Computed properties of Ir4Rh4Zn4Al3In (P-42m)

This crystal was derived from IrRhZnAl (F-43m) by rearranging the Al and Zn atoms into a pattern of space group P-43m, then replacing 25% of the Al by In in an ordered pattern.

r2SCAN: meta-GGA DFT, gave the structure
HSE06: hybrid DFT, relaxed for itself
PBEsol: plane-wave DFT, relaxed for itself

Computing times, on virtual CPUs of a shared Intel Xeon server
Method | k-points | One run
r2SCAN | 5×5×5 | 3.3 min on 2 CPUs
PBEsol | 5×5×5 | 3.9 min on 1 CPU
r2SCAN+SOC | 5×5×5 | 9.8 min on 2 CPUs
HSE06 | 5×5×5 | 12 min on 12 CPUs
One run is the wall time to compute the 16-atom cell from scratch, at fixed geometry with those k-points, plus any analysis of its bands, orbitals and charges, which differs between methods.

HSE06 tends to make a metal's bands too wide and its moments too large, so a GGA is often nearer to measurement. The density of states is a broadened average over interpolated bands, and can be 20% or more from the value at the Fermi level itself.

The crystal is tetragonal, P-42m (No. 111), with a = 6.015 Å, c = 6.092 Å. Its sites are In 1b (1/2, 1/2, 1/2); Al 2e (0, 1/2, 0), 1d (1/2, 1/2, 0); Zn 1c (0, 0, 1/2), 1a (0, 0, 0), 2f (0, 1/2, 1/2); Rh 4n (0.247, 0.753, 0.242); Ir 4n (0.247, 0.247, 0.239).

Property | r2SCAN | HSE06 | PBEsol
Formation energy (eV/atom) | −0.643 | −0.765 | −0.561
Volume per atom (Å³) | 13.77 | 13.75 | 13.65
Bulk modulus (GPa) | 216 | n/a | 218
Density of states within 0.4 eV of E_F (states/eV per atom) | 0.29 | 0.23 | 0.33
Shear modulus (GPa) | 108 | n/a | 105
Debye temperature from elasticity (K) | 409 | n/a | 404

It has no band gap in r2SCAN, and the states at the Fermi level are mainly Rh d and Ir d. It has none in HSE06 either. With 7×7×7 k-points in place of 5×5×5, r2SCAN gives a density of states within 0.4 eV of E_F of 0.26 states/eV per atom.

At 0 K, PBEsol finds no imaginary vibration at the zone centre. Its r2SCAN energy of mixing from IrRhZnAl and IrRhZnIn in the P-43m structure is +18 meV/atom.